Relaxed structures: Ag2UF8

In Ag2UF8, a fraction x of the Ag atoms was replaced by Li. Every composition used one cell of 11 atoms with 2 of these sites, and the atoms and the lattice relaxed.

Ag2UF8 (I4/mmm), unstable to distortion according to a learned potential, relaxed in LDA+U+SOC:
{"group": "I4/mmm", "cell": {"a": 5.503, "c": 10.694}, "sites": [["Ag", "4d", 0, 0.5, 0.25], ["F", "16m", 0.2208, 0.2208, 0.1166], ["U", "2a", 0, 0, 0]]}

Ag2UF8 (I4/mmm), unstable to distortion according to a learned potential, relaxed in HISS:
{"group": "I4/mmm", "cell": {"a": 5.916, "c": 10.76}, "sites": [["Ag", "4d", 0, 0.5, 0.25], ["F", "16m", 0.2038, 0.2038, 0.1137], ["U", "2a", 0, 0, 0]]}

LiAgUF8 (I-4m2), unstable to distortion according to a learned potential, relaxed in PBEsol:
{"group": "I-4m2", "cell": {"a": 5.521, "c": 10.51}, "sites": [["Ag", "2d", 0, 0.5, 0.75], ["F", "16j", 0.2168, 0.2248, 0.1186], ["Li", "2c", 0, 0.5, 0.25], ["U", "2a", 0, 0, 0]]}

LiAgUF8 (I-4m2), unstable to distortion according to a learned potential, relaxed in r2SCAN:
{"group": "I-4m2", "cell": {"a": 5.507, "c": 10.552}, "sites": [["Ag", "2d", 0, 0.5, 0.75], ["F", "16j", 0.2171, 0.2264, 0.1182], ["Li", "2c", 0, 0.5, 0.25], ["U", "2a", 0, 0, 0]]}

LiAgUF8 (I-4m2), unstable to distortion according to a learned potential, relaxed in LDA+U+SOC:
{"group": "I-4m2", "cell": {"a": 5.337, "c": 10.383}, "sites": [["Ag", "2d", 0, 0.5, 0.75], ["F", "16j", 0.2218, 0.2327, 0.1196], ["Li", "2c", 0, 0.5, 0.25], ["U", "2a", 0, 0, 0]]}

LiAgUF8 (I-4m2), unstable to distortion according to a learned potential, relaxed in HISS:
{"group": "I-4m2", "cell": {"a": 5.646, "c": 10.524}, "sites": [["Ag", "2d", 0, 0.5, 0.75], ["F", "16j", 0.2085, 0.2181, 0.1163], ["Li", "2c", 0, 0.5, 0.25], ["U", "2a", 0, 0, 0]]}

Li2UF8 (I4/mmm), unstable to distortion according to a learned potential, relaxed in LDA+U+SOC:
{"group": "I4/mmm", "cell": {"a": 5.042, "c": 9.93}, "sites": [["F", "16m", 0.2379, 0.2379, 0.1247], ["Li", "4d", 0, 0.5, 0.25], ["U", "2a", 0, 0, 0]]}

Li2UF8 (I4/mmm), unstable to distortion according to a learned potential, relaxed in HISS:
{"group": "I4/mmm", "cell": {"a": 5.209, "c": 10.088}, "sites": [["F", "16m", 0.2295, 0.2295, 0.122], ["Li", "4d", 0, 0.5, 0.25], ["U", "2a", 0, 0, 0]]}
